Zr3TiSe8 (Immm)

This crystal was modelled from Zr3TiO8 (Cmmm; itself made from ZrO2 by substitution) by replacing O by Se, then rearranging the Ti and Zr atoms into a pattern of space group Immm.

The geometry is from HSE06 (VASP, 450 eV cutoff) under symmetry constraints. Values from r2SCAN (VASP), the machine-learned potential PET-OMat-S and PBEsol (ABINIT) follow a separate relaxation.

Computing times, on virtual CPUs of a shared Intel Xeon server
Method | k-points | One run
HSE06 (VASP) | 2×2×2 | not given
PBEsol (ABINIT) | 3×3×3 | 10 min on 8 CPUs
r2SCAN (VASP) | 3×3×3 | not given
PET-OMat-S | n/a | under 1 s on 1 CPU
One run is the wall time to compute the 24-atom cell from scratch, at fixed geometry with those k-points, plus any analysis of its bands, orbitals and charges, which differs between methods. Semilocal runs correct the energies, forces and stresses of HSE06 (VASP) for a coarse k-mesh, and a single run's time leaves them out.

A machine-learned potential finds that this structure, once disturbed, distorts and gains at least 16 meV per atom. The HSE06 k-mesh is coarse, which can put its gap about 0.1 eV off.

The crystal is orthorhombic, Immm (No. 71), with a = 8.988 Å, b = 9.039 Å, c = 15.066 Å. Its sites are Se 8l (0, 0.296, 0.1249), 8l (0, 0.300, 0.3750), 4f (0.198, 0, 1/2), 4e (0.189, 0, 0), 8m (0.194, 0, 0.2408); Ti 4i (0, 0, 0.1220); Zr 4i (0, 0, 0.3716), 2d (0, 1/2, 0), 2b (1/2, 0, 0), 4j (0, 1/2, 0.2475). Zr has 6 Se at 2.61 to 2.79 Å; Ti has 6 Se at 2.50 to 2.68 Å.

At 0 K, PET-OMat-S finds it unstable against strain.

Property | HSE06 | r2SCAN | PET-OMat-S | PBEsol
Band gap (eV) | 0.47 | 0.14 | n/a | 0.00
Formation energy (eV/atom) | −1.311 | −1.357 | −1.132 | −1.129
Volume per atom (Å³) | 25.50 | 25.77 | 26.04 | 24.92

In HSE06 the conduction edge is mainly Zr d and Ti d.